Relaxed structures: ZnTe

A uniaxial stress strained ZnTe along [0001]. Positive strain is tensile. The atoms and the rest of the lattice relaxed, so that the only stress is the imposed one.

ZnTe (P6422), relaxed in WC (GPAW):
{"group": "P6_422", "cell": {"a": 4.259, "c": 9.563}, "sites": [["Te", "3d", 0, 0.5, "5/6"], ["Zn", "3c", 0, 0.5, "1/3"]]}

ZnTe (P6422), relaxed in LAK (VASP):
{"group": "P6_422", "cell": {"a": 4.391, "c": 9.897}, "sites": [["Te", "3d", 0, 0.5, "5/6"], ["Zn", "3c", 0, 0.5, "1/3"]]}

ZnTe (P6422), +0.75% uniaxial strain along [0001], relaxed in HSE06 (our DFT code):
{"group": "P6_422", "cell": {"a": 4.303, "c": 9.803}, "sites": [["Te", "3d", 0, 0.5, "5/6"], ["Zn", "3c", 0, 0.5, "1/3"]]}

ZnTe (P6422), +0.75% uniaxial strain along [0001], relaxed in PBEsol (our DFT code):
{"group": "P6_422", "cell": {"a": 4.253, "c": 9.642}, "sites": [["Te", "3d", 0, 0.5, "5/6"], ["Zn", "3c", 0, 0.5, "1/3"]]}

ZnTe (P6422), +0.75% uniaxial strain along [0001], relaxed in r2SCAN (our DFT code):
{"group": "P6_422", "cell": {"a": 4.289, "c": 9.79}, "sites": [["Te", "3d", 0, 0.5, "5/6"], ["Zn", "3c", 0, 0.5, "1/3"]]}

ZnTe (P6422), +0.75% uniaxial strain along [0001], relaxed in WC (GPAW):
{"group": "P6_422", "cell": {"a": 4.249, "c": 9.635}, "sites": [["Te", "3d", 0, 0.5, "5/6"], ["Zn", "3c", 0, 0.5, "1/3"]]}

ZnTe (P6422), +0.75% uniaxial strain along [0001], relaxed in LAK (VASP):
{"group": "P6_422", "cell": {"a": 4.383, "c": 9.971}, "sites": [["Te", "3d", 0, 0.5, "5/6"], ["Zn", "3c", 0, 0.5, "1/3"]]}

ZnTe (P6422), +0.75% uniaxial strain along [0001], relaxed in LDA (CP2K):
{"group": "P6_422", "cell": {"a": 4.228, "c": 9.593}, "sites": [["Te", "3d", 0, 0.5, "5/6"], ["Zn", "3c", 0, 0.5, "1/3"]]}

ZnTe (P6422), +1.5% uniaxial strain along [0001], relaxed in HSE06 (our DFT code):
{"group": "P6_422", "cell": {"a": 4.293, "c": 9.876}, "sites": [["Te", "3d", 0, 0.5, "5/6"], ["Zn", "3c", 0, 0.5, "1/3"]]}

ZnTe (P6422), +1.5% uniaxial strain along [0001], relaxed in PBEsol (our DFT code):
{"group": "P6_422", "cell": {"a": 4.243, "c": 9.714}, "sites": [["Te", "3d", 0, 0.5, "5/6"], ["Zn", "3c", 0, 0.5, "1/3"]]}

ZnTe (P6422), +1.5% uniaxial strain along [0001], relaxed in r2SCAN (our DFT code):
{"group": "P6_422", "cell": {"a": 4.279, "c": 9.862}, "sites": [["Te", "3d", 0, 0.5, "5/6"], ["Zn", "3c", 0, 0.5, "1/3"]]}

ZnTe (P6422), +1.5% uniaxial strain along [0001], relaxed in WC (GPAW):
{"group": "P6_422", "cell": {"a": 4.238, "c": 9.707}, "sites": [["Te", "3d", 0, 0.5, "5/6"], ["Zn", "3c", 0, 0.5, "1/3"]]}

ZnTe (P6422), +1.5% uniaxial strain along [0001], relaxed in LAK (VASP):
{"group": "P6_422", "cell": {"a": 4.373, "c": 10.045}, "sites": [["Te", "3d", 0, 0.5, "5/6"], ["Zn", "3c", 0, 0.5, "1/3"]]}

ZnTe (P6422), +1.5% uniaxial strain along [0001], relaxed in LDA (CP2K):
{"group": "P6_422", "cell": {"a": 4.218, "c": 9.665}, "sites": [["Te", "3d", 0, 0.5, "5/6"], ["Zn", "3c", 0, 0.5, "1/3"]]}

ZnTe (P6422), +2.25% uniaxial strain along [0001], relaxed in HSE06 (our DFT code):
{"group": "P6_422", "cell": {"a": 4.284, "c": 9.949}, "sites": [["Te", "3d", 0, 0.5, "5/6"], ["Zn", "3c", 0, 0.5, "1/3"]]}

ZnTe (P6422), +2.25% uniaxial strain along [0001], relaxed in PBEsol (our DFT code):
{"group": "P6_422", "cell": {"a": 4.232, "c": 9.786}, "sites": [["Te", "3d", 0, 0.5, "5/6"], ["Zn", "3c", 0, 0.5, "1/3"]]}

ZnTe (P6422), +2.25% uniaxial strain along [0001], relaxed in r2SCAN (our DFT code):
{"group": "P6_422", "cell": {"a": 4.27, "c": 9.935}, "sites": [["Te", "3d", 0, 0.5, "5/6"], ["Zn", "3c", 0, 0.5, "1/3"]]}

ZnTe (P6422), +2.25% uniaxial strain along [0001], relaxed in WC (GPAW):
{"group": "P6_422", "cell": {"a": 4.228, "c": 9.779}, "sites": [["Te", "3d", 0, 0.5, "5/6"], ["Zn", "3c", 0, 0.5, "1/3"]]}

ZnTe (P6422), +2.25% uniaxial strain along [0001], relaxed in LAK (VASP):
{"group": "P6_422", "cell": {"a": 4.364, "c": 10.119}, "sites": [["Te", "3d", 0, 0.5, "5/6"], ["Zn", "3c", 0, 0.5, "1/3"]]}

ZnTe (P6422), +2.25% uniaxial strain along [0001], relaxed in LDA (CP2K):
{"group": "P6_422", "cell": {"a": 4.208, "c": 9.736}, "sites": [["Te", "3d", 0, 0.5, "5/6"], ["Zn", "3c", 0, 0.5, "1/3"]]}

ZnTe (P6422), +2.25% uniaxial strain along [0001], other dimensions held, relaxed in HSE06 (our DFT code):
{"group": "P6_422", "cell": {"a": 4.313, "c": 9.949}, "sites": [["Te", "3d", 0, 0.5, "5/6"], ["Zn", "3c", 0, 0.5, "1/3"]]}

ZnTe (P6422), +2.25% uniaxial strain along [0001], other dimensions held, relaxed in PBEsol (our DFT code):
{"group": "P6_422", "cell": {"a": 4.264, "c": 9.786}, "sites": [["Te", "3d", 0, 0.5, "5/6"], ["Zn", "3c", 0, 0.5, "1/3"]]}

ZnTe (P6422), +2.25% uniaxial strain along [0001], other dimensions held, relaxed in r2SCAN (our DFT code):
{"group": "P6_422", "cell": {"a": 4.299, "c": 9.935}, "sites": [["Te", "3d", 0, 0.5, "5/6"], ["Zn", "3c", 0, 0.5, "1/3"]]}

ZnTe (P6422), +2.25% uniaxial strain along [0001], other dimensions held, relaxed in WC (GPAW):
{"group": "P6_422", "cell": {"a": 4.259, "c": 9.779}, "sites": [["Te", "3d", 0, 0.5, "5/6"], ["Zn", "3c", 0, 0.5, "1/3"]]}

ZnTe (P6422), +2.25% uniaxial strain along [0001], other dimensions held, relaxed in LAK (VASP):
{"group": "P6_422", "cell": {"a": 4.391, "c": 10.119}, "sites": [["Te", "3d", 0, 0.5, "5/6"], ["Zn", "3c", 0, 0.5, "1/3"]]}

ZnTe (P6422), +2.25% uniaxial strain along [0001], other dimensions held, relaxed in LDA (CP2K):
{"group": "P6_422", "cell": {"a": 4.238, "c": 9.736}, "sites": [["Te", "3d", 0, 0.5, "5/6"], ["Zn", "3c", 0, 0.5, "1/3"]]}
